Relaxed structures: Ru6Co6CuNi3

In Ru6Co6CuNi3, every Co atom was replaced by Rh, Ag or Pt. Each began in the structure of Ru6Co6CuNi3, and the atoms and the lattice relaxed within its symmetry.

Ru6Co6CuNi3 (Fmm2), spin-polarized, relaxed in r2SCAN:
{"group": "Fmm2", "cell": {"a": 8.347, "b": 10.326, "c": 8.917}, "sites": [["Co", "8c", 0, 0.2497, 0.1644], ["Co", "16e", 0.2486, 0.1302, 0.0876], ["Cu", "4a", 0, 0, 0.663], ["Ni", "4a", 0, 0, 0.1643], ["Ni", "8b", 0.25, 0.25, 0.3335], ["Ru", "8c", 0, 0.1272, 0.4141], ["Ru", "8c", 0, 0.1273, 0.9177], ["Ru", "8d", 0.2489, 0, 0.3317]]}

Ru6Co6CuNi3 (Fmm2), spin-polarized, relaxed in r2SCAN+rVV10:
{"group": "Fmm2", "cell": {"a": 8.318, "b": 10.294, "c": 8.889}, "sites": [["Co", "8c", 0, 0.2497, 0.1645], ["Co", "16e", 0.2487, 0.1301, 0.0876], ["Cu", "4a", 0, 0, 0.6629], ["Ni", "4a", 0, 0, 0.1642], ["Ni", "8b", 0.25, 0.25, 0.3332], ["Ru", "8c", 0, 0.1272, 0.4142], ["Ru", "8c", 0, 0.1273, 0.9177], ["Ru", "8d", 0.249, 0, 0.3315]]}

Ru6Rh6CuNi3 (Fmm2), relaxed in PBEsol:
{"group": "Fmm2", "cell": {"a": 8.443, "b": 10.527, "c": 9.212}, "sites": [["Cu", "4a", 0, 0, 0.6698], ["Ni", "4a", 0, 0, 0.1715], ["Ni", "8b", 0.25, 0.25, 0.333], ["Rh", "8c", 0, 0.2489, 0.1723], ["Rh", "16e", 0.2495, 0.1226, 0.0815], ["Ru", "8c", 0, 0.1279, 0.4154], ["Ru", "8c", 0, 0.1282, 0.9177], ["Ru", "8d", 0.2478, 0, 0.328]]}

Ru6Rh6CuNi3 (Fmm2), relaxed in r2SCAN+rVV10:
{"group": "Fmm2", "cell": {"a": 8.449, "b": 10.539, "c": 9.232}, "sites": [["Cu", "4a", 0, 0, 0.6698], ["Ni", "4a", 0, 0, 0.1717], ["Ni", "8b", 0.25, 0.25, 0.333], ["Rh", "8c", 0, 0.2489, 0.1727], ["Rh", "16e", 0.2495, 0.1226, 0.0815], ["Ru", "8c", 0, 0.1281, 0.4154], ["Ru", "8c", 0, 0.1283, 0.9178], ["Ru", "8d", 0.2476, 0, 0.3274]]}

Ru6Ag6CuNi3 (Fmm2), relaxed in PBEsol:
{"group": "Fmm2", "cell": {"a": 8.586, "b": 10.544, "c": 9.835}, "sites": [["Ag", "8c", 0, 0.2499, 0.6691], ["Ag", "16e", 0.2495, 0.123, 0.0832], ["Cu", "4a", 0, 0, 0.6708], ["Ni", "4a", 0, 0, 0.1799], ["Ni", "8b", 0.25, 0.25, 0.3398], ["Ru", "8c", 0, 0.1228, 0.909], ["Ru", "8c", 0, 0.124, 0.4068], ["Ru", "8d", 0.2486, 0, 0.3335]]}

Ru6Ag6CuNi3 (Fmm2), relaxed in r2SCAN+rVV10:
{"group": "Fmm2", "cell": {"a": 8.582, "b": 10.547, "c": 9.926}, "sites": [["Ag", "8c", 0, 0.2498, 0.6691], ["Ag", "16e", 0.2492, 0.1229, 0.0832], ["Cu", "4a", 0, 0, 0.6704], ["Ni", "4a", 0, 0, 0.1826], ["Ni", "8b", 0.25, 0.25, 0.34], ["Ru", "8c", 0, 0.1231, 0.9082], ["Ru", "8c", 0, 0.1243, 0.4063], ["Ru", "8d", 0.2491, 0, 0.3336]]}

Ru6Pt6CuNi3 (Fmm2), relaxed in PBEsol:
{"group": "Fmm2", "cell": {"a": 8.652, "b": 10.632, "c": 9.312}, "sites": [["Cu", "4a", 0, 0, 0.6705], ["Ni", "4a", 0, 0, 0.1736], ["Ni", "8b", 0.25, 0.25, 0.3365], ["Pt", "8c", 0, 0.2492, 0.1723], ["Pt", "16e", 0.2498, 0.1234, 0.5805], ["Ru", "8c", 0, 0.1259, 0.4134], ["Ru", "8c", 0, 0.1261, 0.9165], ["Ru", "8d", 0.2478, 0, 0.3281]]}

Ru6Pt6CuNi3 (Fmm2), relaxed in r2SCAN+rVV10:
{"group": "Fmm2", "cell": {"a": 8.663, "b": 10.637, "c": 9.334}, "sites": [["Cu", "4a", 0, 0, 0.6703], ["Ni", "4a", 0, 0, 0.1744], ["Ni", "8b", 0.25, 0.25, 0.3367], ["Pt", "8c", 0, 0.2493, 0.1725], ["Pt", "16e", 0.2498, 0.1235, 0.5805], ["Ru", "8c", 0, 0.1261, 0.4131], ["Ru", "8c", 0, 0.1263, 0.9165], ["Ru", "8d", 0.2478, 0, 0.3278]]}

Ru6Pt6CuNi3 (Fmm2), held on the lattice of Ru6Co6CuNi3, relaxed in r2SCAN:
{"group": "Fmm2", "cell": {"a": 8.347, "b": 10.326, "c": 8.916}, "sites": [["Cu", "4a", 0, 0, 0.6687], ["Ni", "4a", 0, 0, 0.1711], ["Ni", "8b", 0.25, 0.25, 0.337], ["Pt", "8c", 0, 0.2495, 0.1721], ["Pt", "16e", 0.2497, 0.1237, 0.5818], ["Ru", "8c", 0, 0.1251, 0.9157], ["Ru", "8c", 0, 0.1254, 0.4137], ["Ru", "8d", 0.2482, 0, 0.328]]}

Ru6Pt6CuNi3 (Fmm2), held on the lattice of Ru6Co6CuNi3, relaxed in PBEsol:
{"group": "Fmm2", "cell": {"a": 8.21, "b": 10.238, "c": 8.868}, "sites": [["Cu", "4a", 0, 0, 0.6688], ["Ni", "4a", 0, 0, 0.1707], ["Ni", "8b", 0.25, 0.25, 0.3368], ["Pt", "8c", 0, 0.2495, 0.1725], ["Pt", "16e", 0.2497, 0.1236, 0.5817], ["Ru", "8c", 0, 0.1251, 0.9156], ["Ru", "8c", 0, 0.1253, 0.4139], ["Ru", "8d", 0.2485, 0, 0.3279]]}

Ru6Pt6CuNi3 (Fmm2), held on the lattice of Ru6Co6CuNi3, relaxed in r2SCAN+rVV10:
{"group": "Fmm2", "cell": {"a": 8.319, "b": 10.295, "c": 8.888}, "sites": [["Cu", "4a", 0, 0, 0.6686], ["Ni", "4a", 0, 0, 0.1709], ["Ni", "8b", 0.25, 0.25, 0.3369], ["Pt", "8c", 0, 0.2495, 0.1721], ["Pt", "16e", 0.2497, 0.1237, 0.5819], ["Ru", "8c", 0, 0.1251, 0.9157], ["Ru", "8c", 0, 0.1254, 0.4138], ["Ru", "8d", 0.2482, 0, 0.328]]}
